Relaxed structures: Sr2B2S5

One point defect at a time was put into Sr2B2S5: B-on-S antisite (site 3 of 5); Sr vacancy (10-fold site); S interstitial. The perfect cell has 36 atoms. Its lattice was held, and the atoms relaxed.

Sr2B2S5 (P1), relaxed in r2SCAN+D3(BJ):
36
Lattice="7.8867 -5.7274 -0.1549 -6.6917 -2.9591 -6.9613 -0.1584 8.1029 -7.2203" pbc="T T T"
S 1.41 0.025 -11.373
Sr 0.292 2.867 -11.253
S -4.167 0.123 -11.231
Sr -5.285 2.965 -11.11
B 0.355 -0.542 -10.03
B -1.955 5.088 -10.018
S -0.19 -2.24 -9.858
B -5.222 -0.443 -9.888
S -2.5 3.389 -9.845
S 0.123 0.851 -8.828
S -2.187 6.48 -8.815
S -5.454 0.949 -8.685
B 4.636 0.648 -7.45
B 1.37 -4.883 -7.32
B -0.94 0.746 -7.307
Sr 4.491 -3.117 -7.235
S 3.231 -0.426 -7.183
Sr 2.181 2.512 -7.222
S 0.921 5.203 -7.17
Sr 1.225 -8.648 -7.106
S -0.036 -5.957 -7.053
Sr -1.085 -3.019 -7.093
S -2.346 -0.328 -7.04
S 5.047 1.962 -6.3
S 1.781 -3.569 -6.17
S -0.529 2.06 -6.158
S -3.796 -3.471 -6.028
S 4.835 -2.547 -4.283
Sr 3.717 0.295 -4.162
S -0.742 -2.449 -4.14
Sr -1.86 0.394 -4.02
B 3.78 -3.114 -2.939
S 3.235 -4.812 -2.767
S 0.925 0.817 -2.754
S 3.548 -1.721 -1.737
B 2.485 -1.826 -0.217

A neutral B-on-S antisite (site 3 of 5) in Sr2B2S5 (P1), 36-atom cell, spin-polarized, relaxed in r2SCAN:
36
Lattice="7.9428 -5.6835 -0.0805 -6.9091 -3.0748 -7.1506 -0.1752 8.1144 -7.2757" pbc="T T T"
Sr 0.873 -0.708 -14.416
B 0.618 -0.7 -11.529
S -4.409 0.001 -11.431
Sr 0.15 2.784 -11.386
Sr -5.388 2.905 -11.374
S -0.358 -2.102 -10.161
B -2.07 5.022 -10.168
B -5.433 -0.56 -10.061
B 0.083 -0.317 -10.085
S -2.649 3.331 -9.995
S -2.223 6.405 -8.937
S -5.621 0.843 -8.85
S 0.079 0.976 -8.844
B 4.611 0.658 -7.524
B 1.294 -4.953 -7.386
Sr -1.176 -3.075 -7.276
B -0.955 0.84 -7.304
Sr 2.157 2.533 -7.253
S 3.216 -0.428 -7.234
Sr -3.532 2.529 -7.218
S 1.037 5.243 -7.2
S -0.09 -6.051 -7.078
S -2.305 -0.316 -7.06
S 4.981 2.011 -6.404
S 1.683 -3.617 -6.252
S -3.923 -3.496 -6.231
S -0.583 2.159 -6.158
S 4.745 -2.564 -4.348
S -0.875 -2.545 -4.27
Sr 3.707 0.313 -4.217
Sr -1.849 0.388 -4.052
B 3.748 -3.121 -2.96
S 3.157 -4.809 -2.785
S 0.924 0.819 -2.722
S 3.669 -1.728 -1.72
B 2.597 -1.771 -0.202

A neutral B-on-S antisite (site 3 of 5) in Sr2B2S5 (P1), 36-atom cell, spin-polarized, relaxed in PBEsol:
36
Lattice="7.8279 -5.6166 -0.084 -6.8052 -3.0385 -7.0706 -0.1648 8.0242 -7.2041" pbc="T T T"
Sr -6.941 4.919 -14.21
B 0.534 -0.733 -11.46
S -4.332 0.025 -11.338
Sr 0.142 2.738 -11.279
Sr -5.321 2.881 -11.26
S -0.336 -2.091 -10.079
B -2.031 4.967 -10.069
B -5.346 -0.546 -9.967
B 0.05 -0.291 -10.008
S -2.611 3.277 -9.904
S -5.519 0.849 -8.752
S 0.082 0.987 -8.759
S -2.168 6.348 -8.838
B 4.569 0.662 -7.422
B 1.285 -4.895 -7.296
Sr -1.141 -3.043 -7.198
B -0.93 0.834 -7.212
Sr 2.152 2.5 -7.192
S 3.169 -0.424 -7.131
Sr -3.459 2.5 -7.148
S 1.017 5.171 -7.114
S -0.103 -5.992 -6.996
S -2.279 -0.325 -6.968
S 4.946 2.011 -6.297
S 1.677 -3.564 -6.155
S -3.858 -3.435 -6.131
S -0.549 2.149 -6.062
S 4.691 -2.515 -4.328
S -0.854 -2.506 -4.246
Sr 3.635 0.312 -4.178
Sr -1.833 0.383 -4.015
B 3.703 -3.082 -2.938
S 3.117 -4.772 -2.772
S 0.916 0.792 -2.716
S 3.635 -1.694 -1.699
B 2.566 -1.749 -0.184

A neutral B-on-S antisite (site 3 of 5) in Sr2B2S5 (P1), 36-atom cell, spin-polarized, relaxed in r2SCAN+D3(BJ):
36
Lattice="7.8867 -5.7274 -0.1549 -6.6917 -2.9591 -6.9613 -0.1584 8.1029 -7.2203" pbc="T T T"
Sr -6.814 5.105 -14.103
B 0.775 -0.637 -11.389
Sr 0.246 2.79 -11.272
S -4.108 0.112 -11.196
Sr -5.226 2.973 -11.17
S -0.179 -2.061 -10.021
B 0.197 -0.263 -9.961
B -1.93 5.066 -10.042
B -5.185 -0.449 -9.869
S -2.488 3.373 -9.863
S -2.175 6.457 -8.844
S -5.474 0.964 -8.7
S 0.135 1.035 -8.736
B 4.61 0.638 -7.505
B 1.39 -4.908 -7.31
S 3.208 -0.443 -7.237
B -0.883 0.873 -7.194
Sr 2.214 2.559 -7.19
S 0.995 5.218 -7.19
Sr -1.021 -2.985 -7.15
Sr -3.394 2.607 -7.094
S 0.001 -6.003 -7.031
S -2.242 -0.274 -6.971
S 5 1.964 -6.364
S 1.799 -3.603 -6.151
S -3.735 -3.426 -6.045
S -0.491 2.172 -6.034
S 4.817 -2.564 -4.307
S -0.703 -2.488 -4.16
Sr 3.681 0.27 -4.217
Sr -1.797 0.409 -3.973
B 3.777 -3.128 -2.954
S 3.215 -4.824 -2.776
S 0.979 0.809 -2.711
S 3.615 -1.727 -1.742
B 2.549 -1.794 -0.223

A neutral B-on-S antisite (site 3 of 5) in Sr2B2S5 (P1), 36-atom cell, spin-polarized, relaxed in HSE06:
36
Lattice="7.9564 -5.6349 -0.0168 -7.0622 -3.164 -7.2787 -0.1931 8.1019 -7.2858" pbc="T T T"
Sr 0.702 -0.78 -14.468
B 0.491 -0.797 -11.585
S -4.644 -0.099 -11.564
Sr -5.491 2.827 -11.507
Sr 0.064 2.814 -11.422
S -0.522 -2.158 -10.217
B -5.623 -0.659 -10.166
B -2.19 4.983 -10.22
B -0.009 -0.399 -10.136
S -2.772 3.295 -10.056
S -2.269 6.354 -8.976
S -5.725 0.731 -8.933
S 0.035 0.91 -8.907
B 4.588 0.672 -7.503
B 1.203 -4.983 -7.414
B -1.014 0.808 -7.384
Sr 4.321 -3.171 -7.301
Sr -1.305 -3.134 -7.345
Sr 2.097 2.505 -7.27
S 3.205 -0.416 -7.182
S 1.06 5.244 -7.172
S -0.164 -6.08 -7.053
S -2.352 -0.346 -7.099
S -4.067 -3.551 -6.369
S 4.938 2.047 -6.407
S 1.568 -3.606 -6.322
S -0.669 2.152 -6.26
S 4.672 -2.555 -4.356
S -1.018 -2.568 -4.335
Sr 3.715 0.349 -4.201
Sr -1.875 0.383 -4.116
B 3.708 -3.11 -2.95
S 3.095 -4.788 -2.787
S 0.87 0.817 -2.713
S 3.701 -1.731 -1.698
B 2.626 -1.755 -0.193

A neutral Sr vacancy (10-fold site) in Sr2B2S5 (P1), 36-atom cell, spin-polarized, relaxed in r2SCAN:
35
Lattice="7.9428 -5.6835 -0.0805 -6.9091 -3.0748 -7.1506 -0.1752 8.1144 -7.2757" pbc="T T T"
Sr 0.817 -0.712 -14.377
S 1.112 -0.112 -11.509
S -4.462 -0.092 -11.417
Sr 0.294 2.83 -11.36
B -5.498 -0.582 -10.057
B 0.081 -0.39 -10.113
B -1.95 5.036 -10.127
S -2.32 3.321 -9.944
S -1.056 -1.752 -9.757
S -5.701 0.842 -8.886
S -2.202 6.414 -8.884
S 0.275 0.923 -8.843
B 4.63 0.612 -7.474
B -0.887 0.774 -7.451
B 1.279 -5.002 -7.416
S -2.249 -0.406 -7.437
Sr -3.594 2.504 -7.407
S 1.048 5.288 -7.402
S 3.204 -0.445 -7.269
S -0.127 -6.07 -7.06
Sr -1.173 -3.221 -7.103
Sr 2.189 2.539 -7.133
S 1.692 -3.659 -6.274
S 5.004 1.9 -6.278
S -4.056 -3.703 -6.18
S -0.659 1.993 -6.175
S 4.693 -2.584 -4.47
S -0.888 -2.405 -4.284
Sr 3.487 0.233 -4.246
Sr -1.883 0.423 -3.911
B 3.798 -3.094 -3.014
S 3.224 -4.758 -2.687
S 0.835 0.793 -2.646
S 3.767 -1.67 -1.801
B 2.634 -1.766 -0.383

A neutral Sr vacancy (10-fold site) in Sr2B2S5 (P1), 36-atom cell, spin-polarized, relaxed in PBEsol:
35
Lattice="7.8279 -5.6166 -0.084 -6.8052 -3.0385 -7.0706 -0.1648 8.0242 -7.2041" pbc="T T T"
Sr 0.849 -0.71 -14.261
S 1.071 -0.053 -11.41
S -4.307 -0.042 -11.285
Sr 0.294 2.832 -11.212
B 0.066 -0.474 -10.008
B -1.894 4.982 -9.999
B -5.362 -0.583 -9.943
S -0.861 -1.984 -9.769
S -2.307 3.275 -9.832
S -5.55 0.836 -8.769
S -2.19 6.397 -8.811
S 0.197 0.838 -8.716
S 0.911 5.196 -7.537
B 4.539 0.662 -7.402
B 1.26 -4.918 -7.324
B -0.916 0.768 -7.26
Sr -3.503 2.491 -7.291
S 3.139 -0.416 -7.142
Sr 2.131 2.569 -7.143
S -0.127 -5.993 -6.952
Sr -1.203 -3.114 -7.047
S -2.311 -0.341 -6.995
S -4.01 -3.626 -6.161
S 1.655 -3.545 -6.216
S 4.897 1.986 -6.235
S -0.589 2.092 -6.098
S 4.643 -2.541 -4.456
S -0.776 -2.4 -4.199
Sr 3.494 0.209 -4.167
Sr -1.854 0.387 -4.006
B 3.761 -3.095 -3
S 3.221 -4.784 -2.738
S 0.849 0.764 -2.676
S 3.74 -1.711 -1.764
B 2.523 -1.787 -0.388

A neutral Sr vacancy (10-fold site) in Sr2B2S5 (P1), 36-atom cell, spin-polarized, relaxed in r2SCAN+D3(BJ) (doubtful):
35
Lattice="7.8867 -5.7274 -0.1549 -6.6917 -2.9591 -6.9613 -0.1584 8.1029 -7.2203" pbc="T T T"
Sr 1.03 -0.649 -14.194
S 1.346 -0.073 -11.326
S -4.148 0.031 -11.165
Sr 0.38 2.838 -11.239
B 0.251 -0.344 -9.978
B -1.853 5.06 -10.02
B -5.268 -0.441 -9.865
S -2.269 3.352 -9.885
S -0.844 -1.736 -9.63
S 2.268 -4.715 -8.93
S 0.321 1.017 -8.75
S -2.163 6.434 -8.793
B 4.616 0.573 -7.456
S 1.005 5.253 -7.373
B 1.373 -4.955 -7.345
S 3.169 -0.456 -7.269
S -2.159 -0.368 -7.313
B -0.816 0.829 -7.342
Sr -3.468 2.587 -7.299
Sr 2.262 2.589 -7.073
S -0.022 -6.038 -6.994
Sr -1.013 -3.146 -6.986
S 1.826 -3.663 -6.164
S 5.031 1.821 -6.234
S -0.568 2.047 -6.072
S -3.837 -3.638 -5.977
S 4.77 -2.567 -4.426
Sr 3.441 0.185 -4.25
S -0.717 -2.367 -4.173
Sr -1.831 0.436 -3.872
B 3.834 -3.096 -3.001
S 3.3 -4.773 -2.68
S 0.88 0.813 -2.623
S 3.697 -1.665 -1.813
B 2.583 -1.796 -0.377

A neutral S interstitial in Sr2B2S5 (P1), 36-atom cell, relaxed in r2SCAN:
37
Lattice="7.9428 -5.6835 -0.0805 -6.9091 -3.0748 -7.1506 -0.1752 8.1144 -7.2757" pbc="T T T"
Sr 0.804 -0.638 -14.366
S -4.525 0.029 -11.428
S 1.233 0.028 -11.437
Sr 0.19 2.896 -11.342
Sr -5.524 2.927 -10.989
B 0.154 -0.558 -10.117
B -2.115 5.078 -10.101
B -5.469 -0.561 -10.014
S -0.439 -2.248 -9.946
S -2.631 3.376 -9.886
S -0.056 0.798 -8.885
S -2.298 6.5 -8.92
S -5.562 0.809 -8.746
S 0.83 5.16 -7.849
B 4.596 0.742 -7.473
B 1.272 -4.889 -7.34
B -1.064 0.61 -7.331
Sr 2.062 2.444 -7.269
Sr -1.32 -3.135 -7.163
Sr 4.469 -3.127 -7.207
S 3.241 -0.395 -7.171
S -2.508 -0.417 -7.056
S -0.13 -5.969 -7.048
S 4.886 2.153 -6.393
S 1.644 -3.509 -6.255
S -0.568 1.867 -6.163
S -4.08 -3.921 -6.142
S -0.331 5.319 -6.144
S 4.843 -2.525 -4.326
S -0.954 -2.503 -4.234
Sr 3.736 0.391 -4.192
Sr -1.911 0.358 -4.019
B 3.771 -3.104 -3.013
S 3.172 -4.782 -2.815
S 0.898 0.817 -2.656
S 3.602 -1.714 -1.794
B 2.478 -1.901 -0.364

A neutral S interstitial in Sr2B2S5 (P1), 36-atom cell, relaxed in PBEsol:
37
Lattice="7.8279 -5.6166 -0.084 -6.8052 -3.0385 -7.0706 -0.1648 8.0242 -7.2041" pbc="T T T"
Sr 0.821 -0.631 -14.227
S -4.181 4.152 -13.249
S -4.465 0.045 -11.342
S 1.231 0.041 -11.338
Sr 0.183 2.866 -11.235
Sr -5.454 2.894 -10.869
B 0.154 -0.552 -10.022
B -2.066 5.026 -10.006
S -0.441 -2.243 -9.86
B -5.382 -0.56 -9.92
S -2.583 3.321 -9.803
S -0.037 0.802 -8.788
S -2.234 6.442 -8.821
S -5.446 0.797 -8.643
S 0.794 5.092 -7.777
B 4.559 0.732 -7.374
B 1.264 -4.834 -7.252
B -1.035 0.616 -7.232
Sr 2.061 2.415 -7.219
Sr -1.29 -3.1 -7.094
S 3.192 -0.398 -7.088
Sr -3.402 2.53 -7.064
S -0.141 -5.912 -6.962
S -2.476 -0.414 -6.944
S 4.838 2.144 -6.291
S 1.632 -3.449 -6.172
S -0.54 1.888 -6.079
S -0.363 5.264 -6.069
S 4.782 -2.476 -4.309
S -0.923 -2.456 -4.211
Sr 3.656 0.382 -4.16
Sr -1.888 0.362 -3.984
B 3.715 -3.064 -2.996
S 3.12 -4.745 -2.802
S 0.89 0.778 -2.647
S 3.558 -1.683 -1.777
B 2.431 -1.883 -0.353

A neutral S interstitial in Sr2B2S5 (P1), 36-atom cell, relaxed in r2SCAN+D3(BJ):
37
Lattice="7.8867 -5.7274 -0.1549 -6.6917 -2.9591 -6.9613 -0.1584 8.1029 -7.2203" pbc="T T T"
Sr 0.999 -0.571 -14.189
S -4.045 4.236 -13.188
S 1.431 0.08 -11.279
S -4.262 0.145 -11.199
Sr 0.28 2.915 -11.221
Sr -5.343 3.007 -10.782
B 0.302 -0.507 -9.999
B -1.99 5.129 -9.976
S -0.265 -2.202 -9.819
B -5.237 -0.446 -9.807
S -2.469 3.42 -9.746
S 5.627 0.828 -8.981
S -0.008 0.862 -8.812
S -5.395 0.929 -8.563
S 0.798 5.134 -7.844
B 4.591 0.722 -7.446
B 1.382 -4.84 -7.237
S 3.226 -0.407 -7.176
B -0.991 0.629 -7.246
Sr 2.115 2.477 -7.221
Sr 4.581 -3.069 -7.137
S -0.025 -5.918 -6.975
Sr -1.163 -3.054 -7.048
S -2.444 -0.385 -6.988
S 4.899 2.106 -6.34
S 1.767 -3.479 -6.134
S -0.454 1.838 -6.051
S -0.358 5.268 -6.135
S 4.95 -2.515 -4.265
Sr 3.686 0.357 -4.189
S -0.81 -2.44 -4.138
Sr -1.862 0.377 -3.95
B 3.819 -3.1 -3.004
S 3.238 -4.78 -2.802
S 0.934 0.812 -2.63
S 3.535 -1.696 -1.835
B 2.429 -1.924 -0.397

A neutral S interstitial in Sr2B2S5 (P1), 36-atom cell, relaxed in HSE06:
37
Lattice="7.9564 -5.6349 -0.0168 -7.0622 -3.164 -7.2787 -0.1931 8.1019 -7.2858" pbc="T T T"
Sr 0.63 -0.685 -14.439
S -4.721 -0.073 -11.562
S 1.063 -0.015 -11.504
Sr 0.12 2.876 -11.402
Sr -5.652 2.85 -11.122
B 0.023 -0.602 -10.161
B -2.218 5.016 -10.158
B -5.64 -0.66 -10.135
S -0.585 -2.284 -10.001
S -2.757 3.321 -9.963
S -2.326 6.429 -8.962
S -5.675 0.705 -8.863
S -0.106 0.744 -8.91
S 0.848 5.152 -7.81
B 4.578 0.745 -7.464
B 1.173 -4.921 -7.4
B -1.126 0.596 -7.372
Sr 2.008 2.401 -7.274
Sr -1.451 -3.191 -7.222
Sr 4.362 -3.157 -7.225
S -0.221 -5.992 -7.069
S -2.551 -0.442 -7.06
S 3.236 -0.39 -7.123
S 4.847 2.178 -6.414
S -4.236 -3.951 -6.276
S 1.529 -3.521 -6.34
S -0.668 1.895 -6.238
S -0.314 5.354 -6.12
S -1.066 -2.547 -4.294
S 4.736 -2.53 -4.345
Sr 3.763 0.416 -4.181
Sr -1.94 0.343 -4.068
B 3.716 -3.106 -2.997
S 3.109 -4.78 -2.807
S 0.864 0.815 -2.661
S 3.639 -1.733 -1.756
B 2.499 -1.883 -0.342
